Relaxed structures: V2Mo2Ge3Si5

In V2Mo2Ge3Si5, one V atom in 6 (next to 3 Ge and 7 Si) was replaced by Mn, Zr or Hf. All runs used one cell of 36 atoms, in which the atoms and the lattice relaxed.

V2Mo2Ge3Si5 (Amm2), relaxed in HSE12:
{"group": "Amm2", "cell": {"a": 9.02, "b": 4.524, "c": 7.883}, "sites": [["Ge", "2a", 0, 0, 0.6687], ["Ge", "2b", 0.5, 0, 0.3315], ["Ge", "2b", 0.5, 0, 0.6662], ["Mo", "4c", 0.2478, 0, 0.4982], ["Si", "2a", 0, 0, 0.3345], ["Si", "4c", 0.2456, 0, 0.1599], ["Si", "4c", 0.2502, 0, 0.8414], ["V", "2a", 0, 0, 0.0005], ["V", "2b", 0.5, 0, 0.9997]]}

Mn substituting for V (next to 3 Ge and 7 Si) in V2Mo2Ge3Si5 (Amm2), 1 in 6, relaxed in r2SCAN:
{"group": "Amm2", "cell": {"a": 9.074, "b": 13.627, "c": 7.89}, "sites": [["Ge", "2a", 0, 0, 0.6684], ["Ge", "2b", 0.5, 0, 0.331], ["Ge", "2b", 0.5, 0, 0.6664], ["Ge", "4d", 0, 0.167, 0.1693], ["Ge", "4e", 0.5, 0.1668, 0.1664], ["Ge", "4e", 0.5, 0.1669, 0.8314], ["Mn", "2a", 0, 0, 0.0008], ["Mo", "4c", 0.2461, 0, 0.4979], ["Mo", "8f", 0.2461, 0.1659, 0.9982], ["Si", "2a", 0, 0, 0.3342], ["Si", "4c", 0.2443, 0, 0.1603], ["Si", "4c", 0.2497, 0, 0.8403], ["Si", "4d", 0, 0.1653, 0.8345], ["Si", "8f", 0.2458, 0.1668, 0.6608], ["Si", "8f", 0.2506, 0.1668, 0.3407], ["V", "2b", 0.5, 0, 0.9996], ["V", "4d", 0, 0.1661, 0.5007], ["V", "4e", 0.5, 0.1662, 0.4997]]}

Mn substituting for V (next to 3 Ge and 7 Si) in V2Mo2Ge3Si5 (Amm2), 1 in 6, relaxed in PBEsol:
{"group": "Amm2", "cell": {"a": 9.038, "b": 13.564, "c": 7.89}, "sites": [["Ge", "2a", 0, 0, 0.6683], ["Ge", "2b", 0.5, 0, 0.3312], ["Ge", "2b", 0.5, 0, 0.6662], ["Ge", "4d", 0, 0.1668, 0.1693], ["Ge", "4e", 0.5, 0.1668, 0.1662], ["Ge", "4e", 0.5, 0.1669, 0.8316], ["Mn", "2a", 0, 0, 0.0009], ["Mo", "4c", 0.2462, 0, 0.4979], ["Mo", "8f", 0.2462, 0.1659, 0.9982], ["Si", "2a", 0, 0, 0.3343], ["Si", "4c", 0.2448, 0, 0.1607], ["Si", "4c", 0.2498, 0, 0.8399], ["Si", "4d", 0, 0.1654, 0.8344], ["Si", "8f", 0.2462, 0.1668, 0.661], ["Si", "8f", 0.2507, 0.1668, 0.3404], ["V", "2b", 0.5, 0, 0.9997], ["V", "4d", 0, 0.1662, 0.5007], ["V", "4e", 0.5, 0.1663, 0.4997]]}

Mn substituting for V (next to 3 Ge and 7 Si) in V2Mo2Ge3Si5 (Amm2), 1 in 6, relaxed in r2SCAN+rVV10:
{"group": "Amm2", "cell": {"a": 9.054, "b": 13.597, "c": 7.878}, "sites": [["Ge", "2a", 0, 0, 0.6684], ["Ge", "2b", 0.5, 0, 0.331], ["Ge", "2b", 0.5, 0, 0.6664], ["Ge", "4d", 0, 0.167, 0.1693], ["Ge", "4e", 0.5, 0.1668, 0.1665], ["Ge", "4e", 0.5, 0.1669, 0.8314], ["Mn", "2a", 0, 0, 0.0008], ["Mo", "4c", 0.2462, 0, 0.4979], ["Mo", "8f", 0.2462, 0.1659, 0.9982], ["Si", "2a", 0, 0, 0.3341], ["Si", "4c", 0.2444, 0, 0.1604], ["Si", "4c", 0.2497, 0, 0.8402], ["Si", "4d", 0, 0.1653, 0.8344], ["Si", "8f", 0.246, 0.1668, 0.6609], ["Si", "8f", 0.2506, 0.1668, 0.3405], ["V", "2b", 0.5, 0, 0.9996], ["V", "4d", 0, 0.1661, 0.5007], ["V", "4e", 0.5, 0.1662, 0.4997]]}

Mn substituting for V (next to 3 Ge and 7 Si) in V2Mo2Ge3Si5 (Amm2), 1 in 6, relaxed in HSE12:
{"group": "Amm2", "cell": {"a": 8.999, "b": 13.553, "c": 7.856}, "sites": [["Ge", "2a", 0, 0, 0.6678], ["Ge", "2b", 0.5, 0, 0.3312], ["Ge", "2b", 0.5, 0, 0.6658], ["Ge", "4d", 0, 0.1672, 0.1683], ["Ge", "4e", 0.5, 0.1668, 0.1659], ["Ge", "4e", 0.5, 0.167, 0.8317], ["Mn", "2a", 0, 0, 0.0002], ["Mo", "4c", 0.2468, 0, 0.4979], ["Mo", "8f", 0.2466, 0.1659, 0.9982], ["Si", "2a", 0, 0, 0.3363], ["Si", "4c", 0.2451, 0, 0.1592], ["Si", "4c", 0.2508, 0, 0.8412], ["Si", "4d", 0, 0.1653, 0.8362], ["Si", "8f", 0.2459, 0.1669, 0.66], ["Si", "8f", 0.2507, 0.1668, 0.3414], ["V", "2b", 0.5, 0, 0.9995], ["V", "4d", 0, 0.1656, 0.5008], ["V", "4e", 0.5, 0.166, 0.4995]]}

Mn substituting for V (next to 3 Ge and 7 Si) in V2Mo2Ge3Si5 (Amm2), 1 in 6, relaxed in HSE06:
{"group": "Amm2", "cell": {"a": 9.027, "b": 13.573, "c": 7.875}, "sites": [["Ge", "2a", 0, 0, 0.668], ["Ge", "2b", 0.5, 0, 0.3315], ["Ge", "2b", 0.5, 0, 0.6656], ["Ge", "4d", 0, 0.167, 0.1685], ["Ge", "4e", 0.5, 0.1669, 0.1657], ["Ge", "4e", 0.5, 0.1671, 0.8319], ["Mn", "2a", 0, 0, 0.0003], ["Mo", "4c", 0.2462, 0, 0.4979], ["Mo", "8f", 0.2463, 0.1659, 0.9981], ["Si", "2a", 0, 0, 0.3359], ["Si", "4c", 0.2448, 0, 0.1595], ["Si", "4c", 0.2505, 0, 0.841], ["Si", "4d", 0, 0.1652, 0.8359], ["Si", "8f", 0.246, 0.1669, 0.6602], ["Si", "8f", 0.2508, 0.1669, 0.3412], ["V", "2b", 0.5, 0, 0.9995], ["V", "4d", 0, 0.1658, 0.5007], ["V", "4e", 0.5, 0.1661, 0.4995]]}

Zr substituting for V (next to 3 Ge and 7 Si) in V2Mo2Ge3Si5 (Amm2), 1 in 6, relaxed in r2SCAN:
{"group": "Amm2", "cell": {"a": 9.17, "b": 13.74, "c": 7.988}, "sites": [["Ge", "2a", 0, 0, 0.6618], ["Ge", "2b", 0.5, 0, 0.3328], ["Ge", "2b", 0.5, 0, 0.665], ["Ge", "4d", 0, 0.1709, 0.1717], ["Ge", "4e", 0.5, 0.1666, 0.8313], ["Ge", "4e", 0.5, 0.1668, 0.1667], ["Mo", "4c", 0.2499, 0, 0.4984], ["Mo", "8f", 0.2477, 0.1663, 0.9981], ["Si", "2a", 0, 0, 0.3414], ["Si", "4c", 0.2571, 0, 0.1641], ["Si", "4c", 0.2608, 0, 0.8372], ["Si", "4d", 0, 0.1723, 0.8303], ["Si", "8f", 0.2455, 0.1667, 0.66], ["Si", "8f", 0.2503, 0.1667, 0.3418], ["V", "2b", 0.5, 0, 0.0001], ["V", "4d", 0, 0.1666, 0.5003], ["V", "4e", 0.5, 0.1677, 0.4999], ["Zr", "2a", 0, 0, 0.9997]]}

Zr substituting for V (next to 3 Ge and 7 Si) in V2Mo2Ge3Si5 (Amm2), 1 in 6, relaxed in PBEsol:
{"group": "Amm2", "cell": {"a": 9.124, "b": 13.67, "c": 7.984}, "sites": [["Ge", "2a", 0, 0, 0.6623], ["Ge", "2b", 0.5, 0, 0.333], ["Ge", "2b", 0.5, 0, 0.6649], ["Ge", "4d", 0, 0.1704, 0.1715], ["Ge", "4e", 0.5, 0.1666, 0.8314], ["Ge", "4e", 0.5, 0.1668, 0.1665], ["Mo", "4c", 0.2499, 0, 0.4984], ["Mo", "8f", 0.2481, 0.1665, 0.9982], ["Si", "2a", 0, 0, 0.3407], ["Si", "4c", 0.2562, 0, 0.1643], ["Si", "4c", 0.2598, 0, 0.8371], ["Si", "4d", 0, 0.1717, 0.8306], ["Si", "8f", 0.2458, 0.1667, 0.6603], ["Si", "8f", 0.2503, 0.1667, 0.3413], ["V", "2b", 0.5, 0, 0.0001], ["V", "4d", 0, 0.1667, 0.5004], ["V", "4e", 0.5, 0.1675, 0.4999], ["Zr", "2a", 0, 0, 0.9998]]}

Zr substituting for V (next to 3 Ge and 7 Si) in V2Mo2Ge3Si5 (Amm2), 1 in 6, relaxed in r2SCAN+rVV10:
{"group": "Amm2", "cell": {"a": 9.148, "b": 13.709, "c": 7.976}, "sites": [["Ge", "2a", 0, 0, 0.6619], ["Ge", "2b", 0.5, 0, 0.3328], ["Ge", "2b", 0.5, 0, 0.665], ["Ge", "4d", 0, 0.1708, 0.1718], ["Ge", "4e", 0.5, 0.1666, 0.8313], ["Ge", "4e", 0.5, 0.1668, 0.1668], ["Mo", "4c", 0.2499, 0, 0.4984], ["Mo", "8f", 0.2478, 0.1663, 0.9982], ["Si", "2a", 0, 0, 0.3412], ["Si", "4c", 0.257, 0, 0.1643], ["Si", "4c", 0.2607, 0, 0.837], ["Si", "4d", 0, 0.1723, 0.8301], ["Si", "8f", 0.2457, 0.1667, 0.6601], ["Si", "8f", 0.2503, 0.1667, 0.3416], ["V", "2b", 0.5, 0, 0.0001], ["V", "4d", 0, 0.1666, 0.5003], ["V", "4e", 0.5, 0.1677, 0.4999], ["Zr", "2a", 0, 0, 0.9998]]}

Zr substituting for V (next to 3 Ge and 7 Si) in V2Mo2Ge3Si5 (Amm2), 1 in 6, relaxed in HSE12:
{"group": "Amm2", "cell": {"a": 9.1, "b": 13.648, "c": 7.961}, "sites": [["Ge", "2a", 0, 0, 0.6611], ["Ge", "2b", 0.5, 0, 0.3346], ["Ge", "2b", 0.5, 0, 0.6631], ["Ge", "4d", 0, 0.1716, 0.1716], ["Ge", "4e", 0.5, 0.1668, 0.8322], ["Ge", "4e", 0.5, 0.167, 0.1657], ["Mo", "4c", 0.2495, 0, 0.4983], ["Mo", "8f", 0.2461, 0.1652, 0.9981], ["Si", "2a", 0, 0, 0.3425], ["Si", "4c", 0.2599, 0, 0.164], ["Si", "4c", 0.2632, 0, 0.8368], ["Si", "4d", 0, 0.1731, 0.8313], ["Si", "8f", 0.2462, 0.1666, 0.659], ["Si", "8f", 0.2508, 0.1667, 0.3426], ["V", "2b", 0.5, 0, 0.9999], ["V", "4d", 0, 0.1666, 0.5004], ["V", "4e", 0.5, 0.1683, 0.4997], ["Zr", "2a", 0, 0, 0.9999]]}

Zr substituting for V (next to 3 Ge and 7 Si) in V2Mo2Ge3Si5 (Amm2), 1 in 6, relaxed in HSE06:
{"group": "Amm2", "cell": {"a": 9.123, "b": 13.678, "c": 7.976}, "sites": [["Ge", "2a", 0, 0, 0.6614], ["Ge", "2b", 0.5, 0, 0.3342], ["Ge", "2b", 0.5, 0, 0.6635], ["Ge", "4d", 0, 0.1713, 0.1715], ["Ge", "4e", 0.5, 0.1667, 0.8321], ["Ge", "4e", 0.5, 0.1669, 0.1658], ["Mo", "4c", 0.2496, 0, 0.4983], ["Mo", "8f", 0.2466, 0.1656, 0.9981], ["Si", "2a", 0, 0, 0.3422], ["Si", "4c", 0.2588, 0, 0.164], ["Si", "4c", 0.2622, 0, 0.837], ["Si", "4d", 0, 0.1728, 0.8313], ["Si", "8f", 0.246, 0.1666, 0.6593], ["Si", "8f", 0.2507, 0.1667, 0.3423], ["V", "2b", 0.5, 0, 0.9999], ["V", "4d", 0, 0.1666, 0.5003], ["V", "4e", 0.5, 0.1681, 0.4998], ["Zr", "2a", 0, 0, 0.9999]]}

Hf substituting for V (next to 3 Ge and 7 Si) in V2Mo2Ge3Si5 (Amm2), 1 in 6, relaxed in r2SCAN:
{"group": "Amm2", "cell": {"a": 9.16, "b": 13.729, "c": 7.979}, "sites": [["Ge", "2a", 0, 0, 0.6626], ["Ge", "2b", 0.5, 0, 0.3328], ["Ge", "2b", 0.5, 0, 0.6651], ["Ge", "4d", 0, 0.1707, 0.1716], ["Ge", "4e", 0.5, 0.1666, 0.8314], ["Ge", "4e", 0.5, 0.1668, 0.1666], ["Hf", "2a", 0, 0, 0.9998], ["Mo", "4c", 0.2494, 0, 0.4984], ["Mo", "8f", 0.2471, 0.166, 0.9981], ["Si", "2a", 0, 0, 0.3402], ["Si", "4c", 0.2562, 0, 0.1639], ["Si", "4c", 0.2601, 0, 0.8374], ["Si", "4d", 0, 0.1719, 0.8306], ["Si", "8f", 0.2456, 0.1667, 0.66], ["Si", "8f", 0.2504, 0.1667, 0.3417], ["V", "2b", 0.5, 0, 0], ["V", "4d", 0, 0.1666, 0.5003], ["V", "4e", 0.5, 0.1678, 0.4999]]}

Hf substituting for V (next to 3 Ge and 7 Si) in V2Mo2Ge3Si5 (Amm2), 1 in 6, relaxed in PBEsol:
{"group": "Amm2", "cell": {"a": 9.116, "b": 13.661, "c": 7.976}, "sites": [["Ge", "2a", 0, 0, 0.663], ["Ge", "2b", 0.5, 0, 0.3329], ["Ge", "2b", 0.5, 0, 0.6649], ["Ge", "4d", 0, 0.1704, 0.1714], ["Ge", "4e", 0.5, 0.1666, 0.8315], ["Ge", "4e", 0.5, 0.1667, 0.1665], ["Hf", "2a", 0, 0, 0.9999], ["Mo", "4c", 0.2495, 0, 0.4984], ["Mo", "8f", 0.2475, 0.1662, 0.9981], ["Si", "2a", 0, 0, 0.3398], ["Si", "4c", 0.2557, 0, 0.1641], ["Si", "4c", 0.2593, 0, 0.8372], ["Si", "4d", 0, 0.1714, 0.8308], ["Si", "8f", 0.2459, 0.1667, 0.6603], ["Si", "8f", 0.2503, 0.1667, 0.3413], ["V", "2b", 0.5, 0, 0.0001], ["V", "4d", 0, 0.1667, 0.5003], ["V", "4e", 0.5, 0.1676, 0.4999]]}

Hf substituting for V (next to 3 Ge and 7 Si) in V2Mo2Ge3Si5 (Amm2), 1 in 6, relaxed in r2SCAN+rVV10:
{"group": "Amm2", "cell": {"a": 9.138, "b": 13.698, "c": 7.966}, "sites": [["Ge", "2a", 0, 0, 0.6628], ["Ge", "2b", 0.5, 0, 0.3328], ["Ge", "2b", 0.5, 0, 0.6651], ["Ge", "4d", 0, 0.1707, 0.1716], ["Ge", "4e", 0.5, 0.1666, 0.8313], ["Ge", "4e", 0.5, 0.1668, 0.1667], ["Hf", "2a", 0, 0, 0.9998], ["Mo", "4c", 0.2495, 0, 0.4984], ["Mo", "8f", 0.2472, 0.166, 0.9982], ["Si", "2a", 0, 0, 0.3401], ["Si", "4c", 0.2562, 0, 0.1641], ["Si", "4c", 0.2599, 0, 0.8373], ["Si", "4d", 0, 0.1718, 0.8304], ["Si", "8f", 0.2458, 0.1667, 0.6601], ["Si", "8f", 0.2504, 0.1668, 0.3416], ["V", "2b", 0.5, 0, 0.0001], ["V", "4d", 0, 0.1666, 0.5003], ["V", "4e", 0.5, 0.1677, 0.4999]]}

Hf substituting for V (next to 3 Ge and 7 Si) in V2Mo2Ge3Si5 (Amm2), 1 in 6, relaxed in HSE12:
{"group": "Amm2", "cell": {"a": 9.096, "b": 13.64, "c": 7.956}, "sites": [["Ge", "2a", 0, 0, 0.6613], ["Ge", "2b", 0.5, 0, 0.3349], ["Ge", "2b", 0.5, 0, 0.6628], ["Ge", "4d", 0, 0.1717, 0.1716], ["Ge", "4e", 0.5, 0.1667, 0.8324], ["Ge", "4e", 0.5, 0.167, 0.1656], ["Hf", "2a", 0, 0, 0], ["Mo", "4c", 0.2491, 0, 0.4982], ["Mo", "8f", 0.2453, 0.1647, 0.998], ["Si", "2a", 0, 0, 0.3422], ["Si", "4c", 0.2602, 0, 0.164], ["Si", "4c", 0.2635, 0, 0.8368], ["Si", "4d", 0, 0.173, 0.8315], ["Si", "8f", 0.2462, 0.1666, 0.659], ["Si", "8f", 0.2509, 0.1667, 0.3426], ["V", "2b", 0.5, 0, 0.9999], ["V", "4d", 0, 0.1666, 0.5004], ["V", "4e", 0.5, 0.1685, 0.4997]]}

Hf substituting for V (next to 3 Ge and 7 Si) in V2Mo2Ge3Si5 (Amm2), 1 in 6, relaxed in HSE06:
{"group": "Amm2", "cell": {"a": 9.118, "b": 13.671, "c": 7.971}, "sites": [["Ge", "2a", 0, 0, 0.6617], ["Ge", "2b", 0.5, 0, 0.3343], ["Ge", "2b", 0.5, 0, 0.6633], ["Ge", "4d", 0, 0.1714, 0.1715], ["Ge", "4e", 0.5, 0.1667, 0.8322], ["Ge", "4e", 0.5, 0.1669, 0.1657], ["Hf", "2a", 0, 0, 0], ["Mo", "4c", 0.2492, 0, 0.4983], ["Mo", "8f", 0.2459, 0.1652, 0.998], ["Si", "2a", 0, 0, 0.3417], ["Si", "4c", 0.2589, 0, 0.1639], ["Si", "4c", 0.2623, 0, 0.837], ["Si", "4d", 0, 0.1727, 0.8315], ["Si", "8f", 0.2461, 0.1667, 0.6592], ["Si", "8f", 0.2508, 0.1667, 0.3424], ["V", "2b", 0.5, 0, 0.9999], ["V", "4d", 0, 0.1666, 0.5003], ["V", "4e", 0.5, 0.1683, 0.4997]]}
